Relaxed structures: PdSb2

In PdSb2, every Pd atom was replaced by Cu, Ru, Pt or Au. Each began in the structure of PdSb2, and the atoms and the lattice relaxed within its symmetry.

PdSb2 (Pnnm), relaxed in revTPSS (VASP):
{"group": "Pnnm", "cell": {"a": 5.272, "b": 6.56, "c": 4.05}, "sites": [["Pd", "2a", 0, 0, 0], ["Sb", "4g", 0.2138, 0.3636, 0]]}

PdSb2 (Pnnm), relaxed in SCAN+rVV10 (VASP):
{"group": "Pnnm", "cell": {"a": 5.309, "b": 6.521, "c": 4.039}, "sites": [["Pd", "2a", 0, 0, 0], ["Sb", "4g", 0.2132, 0.3643, 0]]}

CuSb2 (Pnnm), relaxed in PBEsol (our DFT code):
{"group": "Pnnm", "cell": {"a": 5.156, "b": 6.49, "c": 4.027}, "sites": [["Cu", "2a", 0, 0, 0], ["Sb", "4g", 0.2216, 0.3604, 0]]}

CuSb2 (Pnnm), relaxed in revTPSS (VASP):
{"group": "Pnnm", "cell": {"a": 5.153, "b": 6.506, "c": 4.016}, "sites": [["Cu", "2a", 0, 0, 0], ["Sb", "4g", 0.2218, 0.3594, 0]]}

CuSb2 (Pnnm), relaxed in SCAN+rVV10 (VASP):
{"group": "Pnnm", "cell": {"a": 5.169, "b": 6.486, "c": 4.022}, "sites": [["Cu", "2a", 0, 0, 0], ["Sb", "4g", 0.2219, 0.3596, 0]]}

CuSb2 (Pnnm), relaxed in HSE06 (our DFT code):
{"group": "Pnnm", "cell": {"a": 5.168, "b": 6.546, "c": 4.09}, "sites": [["Cu", "2a", 0, 0, 0], ["Sb", "4g", 0.2201, 0.3627, 0]]}

RuSb2 (Pnnm), relaxed in SCAN+rVV10 (VASP):
{"group": "Pnnm", "cell": {"a": 5.939, "b": 6.661, "c": 3.194}, "sites": [["Ru", "2a", 0, 0, 0], ["Sb", "4g", 0.1834, 0.3573, 0]]}

RuSb2 (Pnnm), relaxed in HSE06 (our DFT code):
{"group": "Pnnm", "cell": {"a": 5.941, "b": 6.676, "c": 3.179}, "sites": [["Ru", "2a", 0, 0, 0], ["Sb", "4g", 0.182, 0.3589, 0]]}

PtSb2 (Pnnm), relaxed in r2SCAN (our DFT code):
{"group": "Pnnm", "cell": {"a": 5.334, "b": 6.508, "c": 4.119}, "sites": [["Pt", "2a", 0, 0, 0], ["Sb", "4g", 0.215, 0.3699, 0]]}

PtSb2 (Pnnm), relaxed in PBEsol (our DFT code):
{"group": "Pnnm", "cell": {"a": 5.285, "b": 6.478, "c": 4.106}, "sites": [["Pt", "2a", 0, 0, 0], ["Sb", "4g", 0.2161, 0.3688, 0]]}

PtSb2 (Pnnm), relaxed in SCAN+rVV10 (VASP):
{"group": "Pnnm", "cell": {"a": 5.277, "b": 6.435, "c": 4.079}, "sites": [["Pt", "2a", 0, 0, 0], ["Sb", "4g", 0.217, 0.3684, 0]]}

PtSb2 (Pnnm), relaxed in HSE06 (our DFT code):
{"group": "Pnnm", "cell": {"a": 5.287, "b": 6.473, "c": 4.11}, "sites": [["Pt", "2a", 0, 0, 0], ["Sb", "4g", 0.2154, 0.37, 0]]}

AuSb2 (Pnnm), relaxed in r2SCAN (our DFT code):
{"group": "Pnnm", "cell": {"a": 5.452, "b": 6.763, "c": 4.319}, "sites": [["Au", "2a", 0, 0, 0], ["Sb", "4g", 0.2132, 0.3729, 0]]}

AuSb2 (Pnnm), relaxed in PBEsol (our DFT code):
{"group": "Pnnm", "cell": {"a": 5.384, "b": 6.717, "c": 4.298}, "sites": [["Au", "2a", 0, 0, 0], ["Sb", "4g", 0.2153, 0.3713, 0]]}

AuSb2 (Pnnm), relaxed in SCAN+rVV10 (VASP):
{"group": "Pnnm", "cell": {"a": 5.419, "b": 6.662, "c": 4.256}, "sites": [["Au", "2a", 0, 0, 0], ["Sb", "4g", 0.2153, 0.371, 0]]}

AuSb2 (Pnnm), relaxed in HSE06 (our DFT code):
{"group": "Pnnm", "cell": {"a": 5.392, "b": 6.744, "c": 4.333}, "sites": [["Au", "2a", 0, 0, 0], ["Sb", "4g", 0.2146, 0.3728, 0]]}

AuSb2 (Pnnm), held on the lattice of PdSb2, relaxed in r2SCAN (our DFT code):
{"group": "Pnnm", "cell": {"a": 5.356, "b": 6.581, "c": 4.073}, "sites": [["Au", "2a", 0, 0, 0], ["Sb", "4g", 0.2086, 0.3704, 0]]}

AuSb2 (Pnnm), held on the lattice of PdSb2, relaxed in PBEsol (our DFT code):
{"group": "Pnnm", "cell": {"a": 5.277, "b": 6.545, "c": 4.058}, "sites": [["Au", "2a", 0, 0, 0], ["Sb", "4g", 0.2101, 0.3686, 0]]}

AuSb2 (Pnnm), held on the lattice of PdSb2, relaxed in SCAN+rVV10 (VASP):
{"group": "Pnnm", "cell": {"a": 5.306, "b": 6.522, "c": 4.04}, "sites": [["Au", "2a", 0, 0, 0], ["Sb", "4g", 0.211, 0.3687, 0]]}

AuSb2 (Pnnm), held on the lattice of PdSb2, relaxed in HSE06 (our DFT code):
{"group": "Pnnm", "cell": {"a": 5.267, "b": 6.553, "c": 4.089}, "sites": [["Au", "2a", 0, 0, 0], ["Sb", "4g", 0.2103, 0.3697, 0]]}
